Computed properties of SmCoGe (Pnma)

The starting structure is Materials Project mp-20777.

PBEsol: plane-wave DFT (our DFT code), gave the structure
MACE-MPA-0: machine-learned potential, relaxed for itself

Computing times, on virtual CPUs of a shared AMD EPYC server
Method | k-points | One run
PBEsol (our DFT code) | 4×7×5 | 28 s on 12 CPUs
r2SCAN (VASP) | 4×7×5 | not given
MACE-MPA-0 | n/a | under 1 s on 1 CPU
PBEsol+DMFT (w2dynamics) | 8×6×6 | not given
One run is the wall time to compute the 12-atom cell from scratch, at fixed geometry with those k-points, plus any analysis of its bands, orbitals and charges, which differs between methods. DMFT's k-points and times are for primitive cells, which can have fewer atoms, and one run covers its bands and all the iterations of its loop.

PBEsol: Without U the 4f levels lie too near the Fermi level. The density of states is a broadened average over interpolated bands, and can be 20% or more from the value at the Fermi level itself. Bulk SmCoGe was computed with parallel spins. At its relaxed geometry under PBEsol, one antiparallel start ends within 15 meV per magnetic atom, so the true order is left open.

The crystal is orthorhombic (Pnma). Its primitive cell in fractional coordinates:
a, b, c = 7.262, 4.316, 6.556 Å; α, β, γ = 90°, 90°, 90°
Co 0.3623 0.25 0.9288
Co 0.6377 0.75 0.0712
Co 0.1377 0.75 0.4288
Co 0.8623 0.25 0.5712
Ge 0.1887 0.25 0.6115
Ge 0.8113 0.75 0.3885
Ge 0.3113 0.75 0.1115
Ge 0.6887 0.25 0.8885
Sm 0.0197 0.25 0.1721
Sm 0.9803 0.75 0.8279
Sm 0.4803 0.75 0.6721
Sm 0.5197 0.25 0.3279

Formation energy (eV/atom): PBEsol gives −0.546, MACE-MPA-0 gives −0.610
Spin moment per atom (μB): PBEsol gives 1.77
Volume per atom (Å³): PBEsol gives 17.13, MACE-MPA-0 gives 18.18
Bulk modulus (GPa): MACE-MPA-0 gives 98
Density of states within 0.4 eV of E_F (states/eV per atom): PBEsol gives 2.81

It has no band gap in PBEsol, and the states at the Fermi level are mainly Sm f. r2SCAN in our DFT code has no result, as it didn't converge within the allowed steps. Dynamical mean-field theory (PBEsol+DMFT in w2dynamics; U = 7.3 eV and J = 0.88 eV on Co d; no 4f states) describes the paramagnet at 600 K. Such results depend on U and J. The paramagnet is a Fermi liquid. It has a mass enhancement of 1.3 and no large unscreened d moment.

At 0 K, MACE-MPA-0 finds no imaginary vibration in a supercell of 48 atoms.